Relaxed structures: AgCu2MnSe4

The Cu and Ag atoms of AgCu2MnSe4 were arranged in different patterns on the sites that they share. All patterns used one cell of 16 atoms with 6 of these sites, and the atoms and the lattice relaxed.

AgCu2MnSe4 (Fmm2), spin-polarized, relaxed in r2SCAN (VASP):
{"group": "Fmm2", "cell": {"a": 8.009, "b": 8.017, "c": 11.107}, "sites": [["Ag", "4a", 0, 0, 0.0001], ["Cu", "8b", 0.25, 0.25, 0.2502], ["Mn", "4a", 0, 0, 0.5], ["Se", "8c", 0, 0.2332, 0.6349], ["Se", "8d", 0.2333, 0, 0.3648]]}

AgCu2MnSe4 (Fmm2), spin-polarized, relaxed in PBEsol (Quantum ESPRESSO):
{"group": "Fmm2", "cell": {"a": 7.937, "b": 7.946, "c": 10.683}, "sites": [["Ag", "4a", 0, 0, 0.9997], ["Cu", "8b", 0.25, 0.25, 0.2502], ["Mn", "4a", 0, 0, 0.5003], ["Se", "8c", 0, 0.2284, 0.6318], ["Se", "8d", 0.2279, 0, 0.368]]}

AgCu2MnSe4 (P1), spin-polarized, relaxed in PBEsol (Quantum ESPRESSO):
16
Lattice="-2.7624 -2.7744 -5.3925 -2.807 -2.7868 5.4224 -5.595 5.5868 0.0165" pbc="T T T"
Cu -5.542 -2.806 -2.644
Se -4.011 -1.503 -1.422
Se -7.031 1.629 -1.294
Cu -5.593 -5.504 0.019
Mn -2.81 -2.774 0.046
Mn -8.312 -2.748 0.015
Ag -5.611 -0.079 0.004
Se -1.506 -1.319 1.232
Se -4.165 -4.141 1.336
Se -3.959 1.42 1.322
Se -7.107 -1.484 1.527
Cu -5.525 -2.773 2.712
Cu -8.404 0.078 2.717
Ag -5.66 2.727 2.714
Se -4.213 -1.347 4.068
Se -7.097 1.295 4.253

AgCu2MnSe4 (Aem2), spin-polarized, relaxed in PBEsol (Quantum ESPRESSO):
{"group": "Aem2", "cell": {"a": 7.859, "b": 7.75, "c": 11.089}, "sites": [["Ag", "4b", 0.5, 0, 0.0038], ["Cu", "4a", 0, 0, 0.4983], ["Cu", "4c", 0.2363, 0.25, 0.751], ["Mn", "4c", 0.2449, 0.25, 0.2511], ["Se", "4c", 0.0078, 0.25, 0.3769], ["Se", "4c", 0.499, 0.25, 0.3512], ["Se", "8d", 0.2315, 0.0048, 0.1339]]}

AgCu2MnSe4 (Ama2), spin-polarized, relaxed in PBEsol (Quantum ESPRESSO):
{"group": "Ama2", "cell": {"a": 7.782, "b": 7.841, "c": 11.047}, "sites": [["Ag", "4a", 0, 0, 0.4925], ["Cu", "4a", 0, 0, 0.0049], ["Cu", "4b", 0.25, 0.2504, 0.7486], ["Mn", "4b", 0.25, 0.24, 0.2522], ["Se", "4b", 0.25, 0.4869, 0.1434], ["Se", "4b", 0.25, 0.499, 0.6267], ["Se", "8c", 0.0037, 0.27, 0.3658]]}
